Computed properties of Mg4InNbO8 (I-4)

Mg4InNbO8 was derived from Mg4AlNbO8 (I-4; itself made from Zn2SiO4 by substitution) by replacing Al by In.

How was it computed?
VASP relaxed the cell in PBE, with PBE PAW potentials (O, Mg, Nb_sv, In_d), a 520 eV cutoff, Gaussian smearing of 0.02 eV. That geometry also served for the hybrid HSE06@PBE (GPAW) and r2SCAN (VASP). A copy was also relaxed with the machine-learned potential SevenNet-l3i5.

Computing times, on virtual CPUs of a shared server
Method | k-points | One run
PBE (VASP) | 5×5×5 | not given
r2SCAN (VASP) | 5×5×5 | not given
HSE06@PBE (GPAW) | 3×3×3 | 3.8 min on 6 CPUs
SevenNet-l3i5 | n/a | 1.2 s on 1 CPU
One run is the wall time to compute the 14-atom cell from scratch, at fixed geometry with those k-points, plus any analysis of its bands, orbitals and charges, which differs between methods.

Where are the atoms?
data_Mg4InNbO8
_symmetry_space_group_name_H-M 'I-4'
_symmetry_Int_Tables_number 82
_cell_length_a 7.401
_cell_length_b 7.401
_cell_length_c 7.188
_cell_angle_alpha 90
_cell_angle_beta 90
_cell_angle_gamma 90
loop_
_atom_site_label
_atom_site_fract_x
_atom_site_fract_y
_atom_site_fract_z
O1 0.0275 0.2104 0.6424
O2 0.0291 0.2694 0.0932
Mg1 0.2435 0.1257 0.1199
In1 0 0.5 0.25
Nb1 0 0 0.5

Mg has 4 O at 1.92 to 2.09 Å; Nb has 4 O at 1.87 Å; In has 4 O at 2.06 Å.

What does the calculation predict?
Property | Method and value
Band gap (eV) | PBE gives 2.68, HSE06@PBE gives 4.24, r2SCAN gives 3.21
Formation energy (eV/atom) | PBE gives −2.406, SevenNet-l3i5 gives −2.349
Volume per atom (Å³) | PBE gives 14.06, SevenNet-l3i5 gives 14.17
Bulk modulus (GPa) | SevenNet-l3i5 gives 81
Harmonic-mean electron mass (m_e) | PBE gives 0.417

In PBE the gap is nearly direct; the valence edge is mainly O p.

What is known of its stability?
At 0 K, SevenNet-l3i5 finds no imaginary vibration at the zone centre.